Monoclinic Ba3Mg2As4 from first principles

The starting structure is a calculated one, made by putting other elements into a structure from the Materials Project or the Crystallography Open Database and relaxing it with the learned potential PET-OMat.

We optimised the atoms and lattice with plane-wave r2SCAN in our DFT code, keeping the symmetry. We then ran the hybrid HSE06 (our DFT code) on the result. For comparison we relaxed it with PBEsol (our DFT code) and the machine-learned potential MACE-MPA-0+D3(BJ).

Computing times, on virtual CPUs of a shared AMD EPYC server
Method | k-points | One run
r2SCAN (our DFT code) | 6×4×6 | 1.9 min on 1 CPU
r2SCAN (VASP) | 6×4×6 | not given
PBEsol (our DFT code) | 6×4×6 | 68 s on 1 CPU
SCAN+rVV10 (VASP) | 6×4×6 | not given
r2SCAN+SOC (our DFT code) | 6×4×6 | 2.9 min on 2 CPUs
HISS (our DFT code) | 3×2×3 | 72 s on 1 CPU
HSE06 (our DFT code) | 4×2×4 | 84 s on 2 CPUs
MACE-MPA-0+D3(BJ) | n/a | under 1 s on 1 CPU
One run is the wall time to compute the 9-atom cell from scratch, at fixed geometry with those k-points, plus any analysis of its bands, orbitals and charges, which differs between methods. Semilocal runs correct the energies, forces and stresses of HSE06 (our DFT code) for a coarse k-mesh, and a single run's time leaves them out.

The HSE06 k-mesh is coarse, which can put its gap about 0.1 eV off.

{"space_group": "C2/m (No. 12)", "abc_angstrom": [17.209, 4.581, 7.342], "angles": [90, 112.31, 90], "sites": [["Mg", "4i", 0.3232, 0, 0.0256], ["As", "4i", 0.2067, 0, 0.1809], ["As", "4i", 0.4869, 0, 0.3207], ["Ba", "2a", 0, 0, 0], ["Ba", "4i", 0.1401, 0, 0.5641]]}

Property | r2SCAN | HSE06 | PBEsol | MACE-MPA-0+D3(BJ)
Band gap (eV) | 0.00 | 0.17 | 0.00 | n/a
Formation energy (eV/atom) | −1.210 | n/a | −1.010 | −0.999
Volume per atom (Å³) | 29.75 | n/a | 28.68 | 28.85
Bulk modulus (GPa) | n/a | n/a | 43 | 44
Shear modulus (GPa) | n/a | n/a | 27 | 27
Debye temperature from elasticity (K) | n/a | n/a | 255 | 252
Highest TO phonon at Γ (cm⁻¹) | 275 | n/a | 267 | 261

It has no band gap in r2SCAN.

At 0 K, r2SCAN finds no imaginary vibration at the zone centre.